Sb2IrCoO6 (P4mm)

This crystal was derived from Bi2IrFeO6 (P4mm; itself made from Bi2FeCoO6 by substitution) by replacing Fe by Co, then replacing Bi by Sb.

How was it computed?
rev-vdW-DF2: plane-wave DFT (VASP), gave the structure
r2SCAN: meta-GGA DFT (VASP), at the rev-vdW-DF2 geometry

Computing times, on virtual CPUs of a shared server
Method | k-points | One run
rev-vdW-DF2 (VASP) | 8×8×4 | 2.2 min on 12 CPUs
r2SCAN (VASP) | 8×8×4 | 21 min on 6 CPUs
One run is the wall time to compute the 10-atom cell from scratch, at fixed geometry with those k-points, plus any analysis of its bands, orbitals and charges, which differs between methods.

A machine-learned potential finds that this structure, once disturbed, distorts and gains at least 159 meV per atom. The density of states is a broadened average over interpolated bands, and can be 20% or more from the value at the Fermi level itself. rev-vdW-DF2 often misses the gap of magnetic compounds like this one. The spins were started parallel, and another order may lie lower.

Where are the atoms?
The crystal is tetragonal (P4mm). Its primitive cell in POSCAR format:
Sb2IrCoO6
1.0
3.8235 0 0
0 3.8235 0
0 0 8.6192
O Co Ir Sb
6 1 1 2
Direct
0.5 0.5 0.0919
0.5 0.5 0.5674
0 0.5 0.3739
0 0.5 0.8528
0.5 0 0.3739
0.5 0 0.8528
0.5 0.5 0.7917
0.5 0.5 0.3168
0 0 0.9921
0 0 0.5306

What does the calculation predict?
Property | rev-vdW-DF2 | r2SCAN
Formation energy (eV/atom) | −0.894 | n/a
Spin moment per atom (μB) | 0.27 | 0.38
Volume per atom (Å³) | 12.60 | n/a
Density of states at E_F (states/eV per atom) | 0.70 | 0.54

It has no band gap in rev-vdW-DF2, and the states at the Fermi level are mainly Co d, O p and Ir d.